Relaxed structures: Cd3HgTe4

In Cd3HgTe4, one Cd atom in 15 (site 2 of 2) was replaced by Al, Sb or Bi. All runs used one cell of 40 atoms, in which the atoms and the lattice relaxed.

Cd3HgTe4 (I-42m), relaxed in r2SCAN+D3(BJ)-ATM (our DFT code):
{"group": "I-42m", "cell": {"a": 6.528, "c": 13.064}, "sites": [["Cd", "2b", 0, 0, 0.5], ["Cd", "4d", 0, 0.5, 0.25], ["Hg", "2a", 0, 0, 0], ["Te", "8i", 0.2494, 0.2494, 0.3747]]}

Cd3HgTe4 (I-42m), relaxed in HSE06 (VASP):
{"group": "I-42m", "cell": {"a": 6.558, "c": 13.124}, "sites": [["Cd", "2b", 0, 0, 0.5], ["Cd", "4d", 0, 0.5, 0.25], ["Hg", "2a", 0, 0, 0], ["Te", "8i", 0.2499, 0.2499, 0.3749]]}

Al substituting for Cd (site 2 of 2) in Cd3HgTe4 (I-42m), 1 in 15, relaxed in r2SCAN (our DFT code):
{"group": "I-4", "cell": {"a": 14.655, "c": 13.148}, "sites": [["Al", "2b", 0, 0, 0.5], ["Cd", "2a", 0, 0, 0], ["Cd", "2d", 0, 0.5, 0.75], ["Cd", "8g", 0.0963, 0.3005, 0.0019], ["Cd", "8g", 0.1014, 0.8025, 0.2528], ["Cd", "8g", 0.1026, 0.2979, 0.5018], ["Hg", "2c", 0, 0.5, 0.25], ["Hg", "8g", 0.0962, 0.7969, 0.7481], ["Te", "8g", 0.0467, 0.1409, 0.3833], ["Te", "8g", 0.0488, 0.6474, 0.6212], ["Te", "8g", 0.051, 0.1497, 0.8762], ["Te", "8g", 0.0539, 0.6517, 0.1274], ["Te", "8g", 0.2469, 0.2498, 0.1257]]}

Al substituting for Cd (site 2 of 2) in Cd3HgTe4 (I-42m), 1 in 15, relaxed in PBEsol (our DFT code):
{"group": "I-4", "cell": {"a": 14.508, "c": 13.001}, "sites": [["Al", "2b", 0, 0, 0.5], ["Cd", "2a", 0, 0, 0], ["Cd", "2d", 0, 0.5, 0.75], ["Cd", "8g", 0.0964, 0.3002, 0.0016], ["Cd", "8g", 0.1012, 0.8021, 0.2526], ["Cd", "8g", 0.1027, 0.2983, 0.502], ["Hg", "2c", 0, 0.5, 0.25], ["Hg", "8g", 0.0964, 0.7974, 0.7479], ["Te", "8g", 0.0476, 0.1423, 0.3822], ["Te", "8g", 0.0491, 0.6477, 0.6216], ["Te", "8g", 0.0507, 0.1496, 0.8757], ["Te", "8g", 0.0535, 0.6516, 0.1272], ["Te", "8g", 0.2466, 0.2494, 0.1261]]}

Al substituting for Cd (site 2 of 2) in Cd3HgTe4 (I-42m), 1 in 15, relaxed in r2SCAN+D3(BJ)-ATM (our DFT code):
{"group": "I-4", "cell": {"a": 14.581, "c": 13.083}, "sites": [["Al", "2b", 0, 0, 0.5], ["Cd", "2a", 0, 0, 0], ["Cd", "2d", 0, 0.5, 0.75], ["Cd", "8g", 0.0961, 0.3005, 0.0019], ["Cd", "8g", 0.1013, 0.8026, 0.2529], ["Cd", "8g", 0.1029, 0.2979, 0.5016], ["Hg", "2c", 0, 0.5, 0.25], ["Hg", "8g", 0.0963, 0.7969, 0.7477], ["Te", "8g", 0.0468, 0.141, 0.3833], ["Te", "8g", 0.0487, 0.6473, 0.621], ["Te", "8g", 0.0509, 0.1498, 0.8761], ["Te", "8g", 0.054, 0.6518, 0.1276], ["Te", "8g", 0.2467, 0.2497, 0.1258]]}

Al substituting for Cd (site 2 of 2) in Cd3HgTe4 (I-42m), 1 in 15, relaxed in HSE06 (VASP):
{"group": "I-4", "cell": {"a": 14.653, "c": 13.144}, "sites": [["Al", "2b", 0, 0, 0.5], ["Cd", "2a", 0, 0, 0], ["Cd", "2d", 0, 0.5, 0.75], ["Cd", "8g", 0.0966, 0.3004, 0.0018], ["Cd", "8g", 0.1016, 0.8023, 0.2525], ["Cd", "8g", 0.1024, 0.2983, 0.5021], ["Hg", "2c", 0, 0.5, 0.25], ["Hg", "8g", 0.0964, 0.7977, 0.7479], ["Te", "8g", 0.0467, 0.1408, 0.3835], ["Te", "8g", 0.0491, 0.648, 0.6219], ["Te", "8g", 0.0506, 0.1498, 0.8758], ["Te", "8g", 0.0536, 0.6513, 0.1274], ["Te", "8g", 0.2469, 0.2493, 0.1261]]}

Sb substituting for Cd (site 2 of 2) in Cd3HgTe4 (I-42m), 1 in 15, relaxed in r2SCAN (our DFT code):
{"group": "I-4", "cell": {"a": 14.717, "c": 13.272}, "sites": [["Cd", "2a", 0, 0, 0], ["Cd", "2d", 0, 0.5, 0.75], ["Cd", "8g", 0.0983, 0.2999, 0.5002], ["Cd", "8g", 0.0997, 0.3009, 0.0002], ["Cd", "8g", 0.1029, 0.7988, 0.2449], ["Hg", "2c", 0, 0.5, 0.25], ["Hg", "8g", 0.1001, 0.7929, 0.7574], ["Sb", "2b", 0, 0, 0.5], ["Te", "8g", 0.0499, 0.649, 0.6249], ["Te", "8g", 0.0505, 0.6491, 0.1232], ["Te", "8g", 0.0505, 0.1505, 0.8777], ["Te", "8g", 0.0524, 0.1552, 0.3647], ["Te", "8g", 0.2462, 0.7521, 0.3783]]}

Sb substituting for Cd (site 2 of 2) in Cd3HgTe4 (I-42m), 1 in 15, relaxed in PBEsol (our DFT code):
{"group": "I-4", "cell": {"a": 14.574, "c": 13.12}, "sites": [["Cd", "2a", 0, 0, 0], ["Cd", "2d", 0, 0.5, 0.75], ["Cd", "8g", 0.0988, 0.3009, 0.5011], ["Cd", "8g", 0.0996, 0.3005, 0.0002], ["Cd", "8g", 0.1031, 0.7988, 0.2454], ["Hg", "2c", 0, 0.5, 0.25], ["Hg", "8g", 0.0997, 0.7939, 0.756], ["Sb", "2b", 0, 0, 0.5], ["Te", "8g", 0.0502, 0.6493, 0.1235], ["Te", "8g", 0.0502, 0.6489, 0.6248], ["Te", "8g", 0.0504, 0.1502, 0.8773], ["Te", "8g", 0.0524, 0.1564, 0.3655], ["Te", "8g", 0.2471, 0.7515, 0.3778]]}

Sb substituting for Cd (site 2 of 2) in Cd3HgTe4 (I-42m), 1 in 15, relaxed in r2SCAN+D3(BJ)-ATM (our DFT code):
{"group": "I-4", "cell": {"a": 14.636, "c": 13.216}, "sites": [["Cd", "2a", 0, 0, 0], ["Cd", "2d", 0, 0.5, 0.75], ["Cd", "8g", 0.0979, 0.2991, 0.4999], ["Cd", "8g", 0.0995, 0.3011, 0.0003], ["Cd", "8g", 0.103, 0.7989, 0.2444], ["Hg", "2c", 0, 0.5, 0.25], ["Hg", "8g", 0.1005, 0.7924, 0.758], ["Sb", "2b", 0, 0, 0.5], ["Te", "8g", 0.0498, 0.6491, 0.6249], ["Te", "8g", 0.0504, 0.1506, 0.8779], ["Te", "8g", 0.0508, 0.6489, 0.123], ["Te", "8g", 0.0525, 0.1549, 0.3637], ["Te", "8g", 0.2457, 0.7523, 0.3787]]}

Sb substituting for Cd (site 2 of 2) in Cd3HgTe4 (I-42m), 1 in 15, relaxed in HSE06 (VASP):
{"group": "I-4", "cell": {"a": 14.715, "c": 13.26}, "sites": [["Cd", "2a", 0, 0, 0], ["Cd", "2d", 0, 0.5, 0.75], ["Cd", "8g", 0.0986, 0.3004, 0.5006], ["Cd", "8g", 0.0997, 0.3008, 0.0003], ["Cd", "8g", 0.1029, 0.799, 0.2452], ["Hg", "2c", 0, 0.5, 0.25], ["Hg", "8g", 0.1, 0.7937, 0.7565], ["Sb", "2b", 0, 0, 0.5], ["Te", "8g", 0.0501, 0.6494, 0.6251], ["Te", "8g", 0.0501, 0.1505, 0.8772], ["Te", "8g", 0.0503, 0.649, 0.1238], ["Te", "8g", 0.0522, 0.1547, 0.3657], ["Te", "8g", 0.247, 0.7517, 0.3777]]}

Bi substituting for Cd (site 2 of 2) in Cd3HgTe4 (I-42m), 1 in 15, relaxed in r2SCAN (our DFT code):
{"group": "I-4", "cell": {"a": 14.742, "c": 13.262}, "sites": [["Bi", "2b", 0, 0, 0.5], ["Cd", "2a", 0, 0, 0], ["Cd", "2d", 0, 0.5, 0.75], ["Cd", "8g", 0.0985, 0.3014, 0.5007], ["Cd", "8g", 0.1002, 0.3005, 0.0001], ["Cd", "8g", 0.1031, 0.7984, 0.2448], ["Hg", "2c", 0, 0.5, 0.25], ["Hg", "8g", 0.0997, 0.7927, 0.7576], ["Te", "8g", 0.0496, 0.6493, 0.1231], ["Te", "8g", 0.0501, 0.6488, 0.6249], ["Te", "8g", 0.0508, 0.1502, 0.8776], ["Te", "8g", 0.053, 0.1578, 0.3638], ["Te", "8g", 0.2465, 0.7524, 0.3783]]}

Bi substituting for Cd (site 2 of 2) in Cd3HgTe4 (I-42m), 1 in 15, relaxed in PBEsol (our DFT code):
{"group": "I-4", "cell": {"a": 14.595, "c": 13.115}, "sites": [["Bi", "2b", 0, 0, 0.5], ["Cd", "2a", 0, 0, 0], ["Cd", "2d", 0, 0.5, 0.75], ["Cd", "8g", 0.0989, 0.3022, 0.5015], ["Cd", "8g", 0.1002, 0.3002, 0.0001], ["Cd", "8g", 0.1033, 0.7984, 0.245], ["Hg", "2c", 0, 0.5, 0.25], ["Hg", "8g", 0.0995, 0.7938, 0.7563], ["Te", "8g", 0.0495, 0.6494, 0.1233], ["Te", "8g", 0.0505, 0.6488, 0.625], ["Te", "8g", 0.0506, 0.1501, 0.8772], ["Te", "8g", 0.0531, 0.1591, 0.3642], ["Te", "8g", 0.2472, 0.7518, 0.3778]]}

Bi substituting for Cd (site 2 of 2) in Cd3HgTe4 (I-42m), 1 in 15, relaxed in r2SCAN+D3(BJ)-ATM (our DFT code):
{"group": "I-4", "cell": {"a": 14.663, "c": 13.204}, "sites": [["Bi", "2b", 0, 0, 0.5], ["Cd", "2a", 0, 0, 0], ["Cd", "2d", 0, 0.5, 0.75], ["Cd", "8g", 0.0981, 0.3009, 0.5004], ["Cd", "8g", 0.1001, 0.3006, 0.0001], ["Cd", "8g", 0.1032, 0.7984, 0.2444], ["Hg", "2c", 0, 0.5, 0.25], ["Hg", "8g", 0.1, 0.7924, 0.7581], ["Te", "8g", 0.0498, 0.6491, 0.123], ["Te", "8g", 0.0501, 0.6489, 0.625], ["Te", "8g", 0.0507, 0.1503, 0.8777], ["Te", "8g", 0.0532, 0.1577, 0.3631], ["Te", "8g", 0.2461, 0.7526, 0.3786]]}

Bi substituting for Cd (site 2 of 2) in Cd3HgTe4 (I-42m), 1 in 15, relaxed in HSE06 (VASP):
{"group": "I-4", "cell": {"a": 14.739, "c": 13.258}, "sites": [["Bi", "2b", 0, 0, 0.5], ["Cd", "2a", 0, 0, 0], ["Cd", "2d", 0, 0.5, 0.75], ["Cd", "8g", 0.0987, 0.3018, 0.5009], ["Cd", "8g", 0.1003, 0.3004, 0.0001], ["Cd", "8g", 0.1032, 0.7986, 0.245], ["Hg", "2c", 0, 0.5, 0.25], ["Hg", "8g", 0.0997, 0.7935, 0.7568], ["Te", "8g", 0.0495, 0.6491, 0.1236], ["Te", "8g", 0.0503, 0.6492, 0.6252], ["Te", "8g", 0.0504, 0.1503, 0.8772], ["Te", "8g", 0.0529, 0.1574, 0.3646], ["Te", "8g", 0.2472, 0.7521, 0.3778]]}
